Relaxed structures: Na2WO4

Hydrostatic pressure was applied to Na2WO4. The atoms and the lattice relaxed at each pressure.

Na2WO4 (Fd-3m), at 5 GPa, relaxed in PBE (VASP):
{"group": "Fd-3m", "origin": 2, "cell": {"a": 9.01}, "sites": [["Na", "16d", 0, 0, 0.5], ["O", "32e", 0.0098, 0.0098, 0.2402], ["W", "8a", 0.125, 0.125, 0.125]]}

Na2WO4 (Fd-3m), at 10 GPa, relaxed in PBE (VASP):
{"group": "Fd-3m", "origin": 2, "cell": {"a": 8.842}, "sites": [["Na", "16d", 0, 0, 0.5], ["O", "32e", 0.008, 0.008, 0.242], ["W", "8a", 0.125, 0.125, 0.125]]}

Na2WO4 (Fd-3m), at 20 GPa, relaxed in PBE (VASP):
{"group": "Fd-3m", "origin": 2, "cell": {"a": 8.605}, "sites": [["Na", "16d", 0, 0, 0.5], ["O", "32e", 0.0056, 0.0056, 0.2444], ["W", "8a", 0.125, 0.125, 0.125]]}
